Relaxed structures: ScInGaN3

One point defect at a time was put into ScInGaN3: Sc vacancy (site 1 of 2); Ga vacancy (site 1 of 2); Ga vacancy (site 2 of 2). The perfect cell has 36 atoms. Its lattice was held, and the atoms relaxed.

ScInGaN3 (P3m1), relaxed in r2SCAN+D3(BJ):
{"group": "P3m1", "cell": {"a": 3.402, "c": 16.332}, "sites": [["Ga", "1a", 0, 0, 0.4905], ["Ga", "1b", "1/3", "2/3", 0.3383], ["In", "1a", 0, 0, 0.8349], ["In", "1b", "1/3", "2/3", 0.6552], ["N", "1a", 0, 0, 0.3042], ["N", "1a", 0, 0, 0.6089], ["N", "1a", 0, 0, 0.9677], ["N", "1b", "1/3", "2/3", 0.1342], ["N", "1b", "1/3", "2/3", 0.4575], ["N", "1b", "1/3", "2/3", 0.7875], ["Sc", "1a", 0, 0, 0.1749], ["Sc", "1b", "1/3", "2/3", 0.0063]]}

A neutral Sc vacancy (site 1 of 2) in ScInGaN3 (P3m1), 36-atom cell, spin-polarized, relaxed in r2SCAN:
{"group": "P31m", "cell": {"a": 5.913, "c": 16.384}, "sites": [["Ga", "1a", 0, 0, 0.4916], ["Ga", "2b", "1/3", "2/3", 0.4908], ["Ga", "3c", 0, 0.6598, 0.3395], ["In", "1a", 0, 0, 0.833], ["In", "2b", "1/3", "2/3", 0.8341], ["In", "3c", 0, 0.6662, 0.6549], ["N", "1a", 0, 0, 0.3177], ["N", "1a", 0, 0, 0.6091], ["N", "1a", 0, 0, 0.9635], ["N", "2b", "1/3", "2/3", 0.3082], ["N", "2b", "1/3", "2/3", 0.6085], ["N", "2b", "1/3", "2/3", 0.9648], ["N", "3c", 0, 0.6366, 0.1305], ["N", "3c", 0, 0.666, 0.7856], ["N", "3c", 0, 0.6671, 0.4587], ["Sc", "2b", "1/3", "2/3", 0.1777], ["Sc", "3c", 0, 0.6685, 0.005]]}

A neutral Sc vacancy (site 1 of 2) in ScInGaN3 (P3m1), 36-atom cell, spin-polarized, relaxed in PBEsol:
{"group": "P31m", "cell": {"a": 5.897, "c": 16.317}, "sites": [["Ga", "1a", 0, 0, 0.4902], ["Ga", "2b", "1/3", "2/3", 0.4894], ["Ga", "3c", 0, 0.6619, 0.3378], ["In", "1a", 0, 0, 0.8344], ["In", "2b", "1/3", "2/3", 0.8353], ["In", "3c", 0, 0.6663, 0.6552], ["N", "1a", 0, 0, 0.3175], ["N", "1a", 0, 0, 0.6089], ["N", "1a", 0, 0, 0.9647], ["N", "2b", "1/3", "2/3", 0.308], ["N", "2b", "1/3", "2/3", 0.6081], ["N", "2b", "1/3", "2/3", 0.9657], ["N", "3c", 0, 0.6338, 0.1306], ["N", "3c", 0, 0.6661, 0.7859], ["N", "3c", 0, 0.6671, 0.4584], ["Sc", "2b", "1/3", "2/3", 0.1771], ["Sc", "3c", 0, 0.668, 0.0064]]}

A neutral Sc vacancy (site 1 of 2) in ScInGaN3 (P3m1), 36-atom cell, spin-polarized, relaxed in r2SCAN+D3(BJ):
{"group": "P31m", "cell": {"a": 5.892, "c": 16.332}, "sites": [["Ga", "1a", 0, 0, 0.4912], ["Ga", "2b", "1/3", "2/3", 0.4902], ["Ga", "3c", 0, 0.6603, 0.3389], ["In", "1a", 0, 0, 0.833], ["In", "2b", "1/3", "2/3", 0.8346], ["In", "3c", 0, 0.666, 0.6549], ["N", "1a", 0, 0, 0.3168], ["N", "1a", 0, 0, 0.609], ["N", "1a", 0, 0, 0.9635], ["N", "2b", "1/3", "2/3", 0.3081], ["N", "2b", "1/3", "2/3", 0.6081], ["N", "2b", "1/3", "2/3", 0.9655], ["N", "3c", 0, 0.6406, 0.1313], ["N", "3c", 0, 0.6657, 0.7857], ["N", "3c", 0, 0.6674, 0.4583], ["Sc", "2b", "1/3", "2/3", 0.1777], ["Sc", "3c", 0, 0.6692, 0.0056]]}

A neutral Ga vacancy (site 1 of 2) in ScInGaN3 (P3m1), 36-atom cell, spin-polarized, relaxed in r2SCAN:
{"group": "P31m", "cell": {"a": 5.913, "c": 16.384}, "sites": [["Ga", "2b", "1/3", "2/3", 0.4948], ["Ga", "3c", 0, 0.6644, 0.3361], ["In", "1a", 0, 0, 0.8335], ["In", "2b", "1/3", "2/3", 0.8368], ["In", "3c", 0, 0.6643, 0.6568], ["N", "1a", 0, 0, 0.3074], ["N", "1a", 0, 0, 0.6209], ["N", "1a", 0, 0, 0.9663], ["N", "2b", "1/3", "2/3", 0.2998], ["N", "2b", "1/3", "2/3", 0.6111], ["N", "2b", "1/3", "2/3", 0.9695], ["N", "3c", 0, 0.5934, 0.451], ["N", "3c", 0, 0.6639, 0.7894], ["N", "3c", 0, 0.6702, 0.1335], ["Sc", "1a", 0, 0, 0.1758], ["Sc", "2b", "1/3", "2/3", 0.1719], ["Sc", "3c", 0, 0.6689, 0.0058]]}

A neutral Ga vacancy (site 1 of 2) in ScInGaN3 (P3m1), 36-atom cell, spin-polarized, relaxed in PBEsol:
{"group": "P31m", "cell": {"a": 5.897, "c": 16.317}, "sites": [["Ga", "2b", "1/3", "2/3", 0.4931], ["Ga", "3c", 0, 0.665, 0.3358], ["In", "1a", 0, 0, 0.8341], ["In", "2b", "1/3", "2/3", 0.8379], ["In", "3c", 0, 0.6629, 0.657], ["N", "1a", 0, 0, 0.3061], ["N", "1a", 0, 0, 0.6233], ["N", "1a", 0, 0, 0.9669], ["N", "2b", "1/3", "2/3", 0.2991], ["N", "2b", "1/3", "2/3", 0.6108], ["N", "2b", "1/3", "2/3", 0.9705], ["N", "3c", 0, 0.595, 0.4505], ["N", "3c", 0, 0.6635, 0.7898], ["N", "3c", 0, 0.6701, 0.1333], ["Sc", "1a", 0, 0, 0.1753], ["Sc", "2b", "1/3", "2/3", 0.1715], ["Sc", "3c", 0, 0.669, 0.0063]]}

A neutral Ga vacancy (site 1 of 2) in ScInGaN3 (P3m1), 36-atom cell, spin-polarized, relaxed in r2SCAN+D3(BJ):
{"group": "P31m", "cell": {"a": 5.892, "c": 16.332}, "sites": [["Ga", "2b", "1/3", "2/3", 0.4952], ["Ga", "3c", 0, 0.665, 0.3362], ["In", "1a", 0, 0, 0.834], ["In", "2b", "1/3", "2/3", 0.8365], ["In", "3c", 0, 0.6664, 0.6566], ["N", "1a", 0, 0, 0.3075], ["N", "1a", 0, 0, 0.6173], ["N", "1a", 0, 0, 0.9667], ["N", "2b", "1/3", "2/3", 0.3002], ["N", "2b", "1/3", "2/3", 0.6115], ["N", "2b", "1/3", "2/3", 0.9694], ["N", "3c", 0, 0.5954, 0.4514], ["N", "3c", 0, 0.6646, 0.7892], ["N", "3c", 0, 0.67, 0.1336], ["Sc", "1a", 0, 0, 0.1758], ["Sc", "2b", "1/3", "2/3", 0.1721], ["Sc", "3c", 0, 0.6686, 0.0059]]}

A neutral Ga vacancy (site 2 of 2) in ScInGaN3 (P3m1), 36-atom cell, spin-polarized, relaxed in r2SCAN:
{"group": "P31m", "cell": {"a": 5.913, "c": 16.384}, "sites": [["Ga", "2b", "1/3", "2/3", 0.3419], ["Ga", "3c", 0, 0.3403, 0.493], ["In", "1a", 0, 0, 0.6565], ["In", "2b", "1/3", "2/3", 0.6575], ["In", "3c", 0, 0.3318, 0.8354], ["N", "1a", 0, 0, 0.1371], ["N", "1a", 0, 0, 0.4705], ["N", "1a", 0, 0, 0.7869], ["N", "2b", "1/3", "2/3", 0.1286], ["N", "2b", "1/3", "2/3", 0.4608], ["N", "2b", "1/3", "2/3", 0.7883], ["N", "3c", 0, 0.3298, 0.9665], ["N", "3c", 0, 0.3341, 0.6107], ["N", "3c", 0, 0.442, 0.2954], ["Sc", "1a", 0, 0, 0.0086], ["Sc", "2b", "1/3", "2/3", 0.0034], ["Sc", "3c", 0, 0.3394, 0.173]]}

A neutral Ga vacancy (site 2 of 2) in ScInGaN3 (P3m1), 36-atom cell, spin-polarized, relaxed in r2SCAN+D3(BJ):
{"group": "P31m", "cell": {"a": 5.892, "c": 16.332}, "sites": [["Ga", "2b", "1/3", "2/3", 0.3421], ["Ga", "3c", 0, 0.3399, 0.4927], ["In", "1a", 0, 0, 0.6566], ["In", "2b", "1/3", "2/3", 0.6573], ["In", "3c", 0, 0.3319, 0.8355], ["N", "1a", 0, 0, 0.1371], ["N", "1a", 0, 0, 0.4697], ["N", "1a", 0, 0, 0.787], ["N", "2b", "1/3", "2/3", 0.1288], ["N", "2b", "1/3", "2/3", 0.4609], ["N", "2b", "1/3", "2/3", 0.7882], ["N", "3c", 0, 0.3298, 0.9666], ["N", "3c", 0, 0.3339, 0.6105], ["N", "3c", 0, 0.4391, 0.2957], ["Sc", "1a", 0, 0, 0.0086], ["Sc", "2b", "1/3", "2/3", 0.0035], ["Sc", "3c", 0, 0.3389, 0.1731]]}
